Relaxed structures: HfPdBi

Films of HfPdBi with (110) faces were cut to different thicknesses. Each has the bulk's composition, and bare surfaces. The in-plane lattice was held at the bulk's, and all atoms relaxed.

The (110) surface of HfPdBi (I4mm), 7.2 Å film, relaxed in PBE:
9
Lattice="6.328 0 0 -1.8029 4.4235 0 0 0 17.7769" pbc="T T F"
Bi 1.694 0.69 6.381
Pd 5.217 2.126 6.7
Hf 3.055 3.825 6.683
Hf 3.798 1.548 8.888
Bi 0.834 2.919 8.888
Pd 4.389 4.368 8.888
Pd 5.217 2.126 11.077
Hf 3.055 3.825 11.094
Bi 1.694 0.69 11.396

The (110) surface of HfPdBi (I4mm), 9.6 Å film, relaxed in PBE:
12
Lattice="6.328 0 0 -1.8029 4.4235 0 0 0 20.1654" pbc="T T F"
Bi 1.803 0.735 6.301
Pd 5.201 2.12 6.64
Hf 3.02 3.81 6.676
Hf 3.856 1.572 8.853
Bi 0.829 2.917 8.888
Pd 4.293 4.329 8.89
Bi 1.73 0.705 11.277
Pd 5.194 2.117 11.275
Hf 2.955 3.784 11.313
Hf 3.922 1.598 13.49
Pd 4.299 4.332 13.526
Bi 0.901 2.947 13.865

The (110) surface of HfPdBi (I4mm), 11.9 Å film, relaxed in PBE:
15
Lattice="6.328 0 0 -1.8029 4.4235 0 0 0 22.5539" pbc="T T F"
Bi 1.708 0.696 6.332
Pd 5.202 2.12 6.664
Hf 3.011 3.806 6.678
Hf 3.86 1.573 8.891
Bi 0.876 2.936 8.869
Pd 4.336 4.347 8.86
Bi 1.754 0.715 11.277
Pd 5.196 2.118 11.277
Hf 3.017 3.809 11.277
Hf 3.86 1.573 13.662
Bi 0.876 2.936 13.684
Pd 4.336 4.347 13.694
Pd 5.202 2.12 15.89
Hf 3.011 3.806 15.876
Bi 1.708 0.696 16.222

The (110) surface of HfPdBi (I4mm), 14.3 Å film, relaxed in PBE:
18
Lattice="6.328 0 0 -1.8029 4.4235 0 0 0 24.9423" pbc="T T F"
Bi 1.723 0.702 6.325
Pd 5.19 2.116 6.665
Hf 3.005 3.804 6.688
Hf 3.856 1.572 8.884
Bi 0.863 2.931 8.858
Pd 4.323 4.341 8.883
Pd 5.209 2.123 11.232
Bi 1.772 0.722 11.261
Hf 3.012 3.807 11.324
Hf 3.914 1.595 13.619
Bi 0.871 2.934 13.681
Pd 4.308 4.335 13.71
Bi 1.764 0.719 16.085
Pd 5.224 2.129 16.059
Hf 2.955 3.783 16.058
Hf 3.906 1.592 18.255
Pd 4.289 4.327 18.277
Bi 0.821 2.914 18.617
